Relaxed structures: ZrNb2MoS8

One point defect at a time was put into ZrNb2MoS8: Mo-on-S antisite (site 4 of 8); S vacancy (site 6 of 8); Mo-on-Nb antisite (site 2 of 2). The perfect cell has 36 atoms. Its lattice was held, and the atoms relaxed.

ZrNb2MoS8 (P3m1), spin-polarized, relaxed in r2SCAN+rVV10:
{"group": "P3m1", "cell": {"a": 3.355, "c": 24.691}, "sites": [["Mo", "1c", "2/3", "1/3", 0.6267], ["Nb", "1b", "1/3", "2/3", 0.8741], ["Nb", "1c", "2/3", "1/3", 0.1232], ["S", "1b", "1/3", "2/3", 0.0602], ["S", "1b", "1/3", "2/3", 0.1862], ["S", "1b", "1/3", "2/3", 0.5659], ["S", "1b", "1/3", "2/3", 0.6875], ["S", "1c", "2/3", "1/3", 0.3103], ["S", "1c", "2/3", "1/3", 0.4417], ["S", "1c", "2/3", "1/3", 0.811], ["S", "1c", "2/3", "1/3", 0.9371], ["Zr", "1b", "1/3", "2/3", 0.3759]]}

A neutral S vacancy (site 6 of 8) in ZrNb2MoS8 (P3m1), 36-atom cell, spin-polarized, relaxed in r2SCAN+rVV10:
{"group": "P31m", "cell": {"a": 5.811, "c": 24.691}, "sites": [["Mo", "3c", 0, 0.4029, 0.6247], ["Nb", "1a", 0, 0, 0.8734], ["Nb", "2b", "1/3", "2/3", 0.8734], ["Nb", "3c", 0, 0.3333, 0.1216], ["S", "1a", 0, 0, 0.0586], ["S", "1a", 0, 0, 0.1846], ["S", "1a", 0, 0, 0.6224], ["S", "2b", "1/3", "2/3", 0.0587], ["S", "2b", "1/3", "2/3", 0.1845], ["S", "2b", "1/3", "2/3", 0.5585], ["S", "2b", "1/3", "2/3", 0.6908], ["S", "3c", 0, 0.3215, 0.4394], ["S", "3c", 0, 0.3328, 0.8103], ["S", "3c", 0, 0.3334, 0.9362], ["S", "3c", 0, 0.346, 0.308], ["Zr", "1a", 0, 0, 0.3647], ["Zr", "2b", "1/3", "2/3", 0.3778]]}

A neutral S vacancy (site 6 of 8) in ZrNb2MoS8 (P3m1), 36-atom cell, spin-polarized, relaxed in rVV10:
{"group": "P31m", "cell": {"a": 5.877, "c": 24.604}, "sites": [["Mo", "3c", 0, 0.4005, 0.6257], ["Nb", "1a", 0, 0, 0.8723], ["Nb", "2b", "1/3", "2/3", 0.8724], ["Nb", "3c", 0, 0.3333, 0.1218], ["S", "1a", 0, 0, 0.058], ["S", "1a", 0, 0, 0.1856], ["S", "1a", 0, 0, 0.6158], ["S", "2b", "1/3", "2/3", 0.0581], ["S", "2b", "1/3", "2/3", 0.1855], ["S", "2b", "1/3", "2/3", 0.5586], ["S", "2b", "1/3", "2/3", 0.6924], ["S", "3c", 0, 0.3194, 0.4412], ["S", "3c", 0, 0.3324, 0.8084], ["S", "3c", 0, 0.3335, 0.9359], ["S", "3c", 0, 0.3486, 0.308], ["Zr", "1a", 0, 0, 0.3635], ["Zr", "2b", "1/3", "2/3", 0.3795]]}

A neutral Mo-on-Nb antisite (site 2 of 2) in ZrNb2MoS8 (P3m1), 36-atom cell, spin-polarized, relaxed in r2SCAN+rVV10:
{"group": "P31m", "cell": {"a": 5.811, "c": 24.691}, "sites": [["Mo", "1a", 0, 0, 0.8741], ["Mo", "3c", 0, 0.3334, 0.6276], ["Nb", "2b", "1/3", "2/3", 0.8743], ["Nb", "3c", 0, 0.3334, 0.1222], ["S", "1a", 0, 0, 0.0592], ["S", "1a", 0, 0, 0.1853], ["S", "1a", 0, 0, 0.5668], ["S", "1a", 0, 0, 0.6884], ["S", "2b", "1/3", "2/3", 0.0592], ["S", "2b", "1/3", "2/3", 0.1853], ["S", "2b", "1/3", "2/3", 0.5668], ["S", "2b", "1/3", "2/3", 0.6884], ["S", "3c", 0, 0.3261, 0.9359], ["S", "3c", 0, 0.3265, 0.8123], ["S", "3c", 0, 0.3322, 0.4418], ["S", "3c", 0, 0.3344, 0.3103], ["Zr", "1a", 0, 0, 0.3752], ["Zr", "2b", "1/3", "2/3", 0.3764]]}

A neutral Mo-on-Nb antisite (site 2 of 2) in ZrNb2MoS8 (P3m1), 36-atom cell, spin-polarized, relaxed in rVV10:
{"group": "P31m", "cell": {"a": 5.877, "c": 24.604}, "sites": [["Mo", "1a", 0, 0, 0.8742], ["Mo", "3c", 0, 0.3334, 0.6272], ["Nb", "2b", "1/3", "2/3", 0.8744], ["Nb", "3c", 0, 0.3334, 0.1228], ["S", "1a", 0, 0, 0.059], ["S", "1a", 0, 0, 0.1865], ["S", "1a", 0, 0, 0.5653], ["S", "1a", 0, 0, 0.689], ["S", "2b", "1/3", "2/3", 0.0591], ["S", "2b", "1/3", "2/3", 0.1866], ["S", "2b", "1/3", "2/3", 0.5653], ["S", "2b", "1/3", "2/3", 0.689], ["S", "3c", 0, 0.3265, 0.937], ["S", "3c", 0, 0.327, 0.8113], ["S", "3c", 0, 0.3331, 0.4425], ["S", "3c", 0, 0.3336, 0.3093], ["Zr", "1a", 0, 0, 0.3755], ["Zr", "2b", "1/3", "2/3", 0.3758]]}
